Relaxed structures: RbKRhF6

A uniaxial stress strained RbKRhF6 along [001]. Positive strain is tensile. The atoms and the rest of the lattice relaxed, so that the only stress is the imposed one.

RbKRhF6 (F-43m), -1.5% uniaxial strain along [001], spin-polarized, relaxed in PBEsol (GPAW):
{"group": "I-4m2", "cell": {"a": 5.975, "c": 8.274}, "sites": [["F", "4e", 0, 0, 0.2323], ["F", "8g", 0.2282, 0.2282, 0], ["K", "2d", 0, 0.5, 0.75], ["Rb", "2c", 0, 0.5, 0.25], ["Rh", "2a", 0, 0, 0]]}

RbKRhF6 (F-43m), -0.75% uniaxial strain along [001], spin-polarized, relaxed in PBEsol (GPAW):
{"group": "I-4m2", "cell": {"a": 5.958, "c": 8.337}, "sites": [["F", "4e", 0, 0, 0.2308], ["F", "8g", 0.2287, 0.2287, 0], ["K", "2d", 0, 0.5, 0.75], ["Rb", "2c", 0, 0.5, 0.25], ["Rh", "2a", 0, 0, 0]]}

RbKRhF6 (F-43m), +0.75% uniaxial strain along [001], spin-polarized, relaxed in PBEsol (GPAW):
{"group": "I-4m2", "cell": {"a": 5.928, "c": 8.463}, "sites": [["F", "4e", 0, 0, 0.2279], ["F", "8g", 0.2297, 0.2297, 0], ["K", "2c", 0, 0.5, 0.25], ["Rb", "2d", 0, 0.5, 0.75], ["Rh", "2a", 0, 0, 0]]}

RbKRhF6 (F-43m), +1.5% uniaxial strain along [001], spin-polarized, relaxed in PBEsol (GPAW):
{"group": "I-4m2", "cell": {"a": 5.912, "c": 8.526}, "sites": [["F", "4e", 0, 0, 0.2264], ["F", "8g", 0.2302, 0.2302, 0], ["K", "2c", 0, 0.5, 0.25], ["Rb", "2d", 0, 0.5, 0.75], ["Rh", "2a", 0, 0, 0]]}

RbKRhF6 (F-43m), +1.5% uniaxial strain along [001], other dimensions held, spin-polarized, relaxed in PBEsol (GPAW):
{"group": "I-4m2", "cell": {"a": 5.94, "c": 8.526}, "sites": [["F", "4e", 0, 0, 0.2264], ["F", "8g", 0.2292, 0.2292, 0], ["K", "2c", 0, 0.5, 0.25], ["Rb", "2d", 0, 0.5, 0.75], ["Rh", "2a", 0, 0, 0]]}
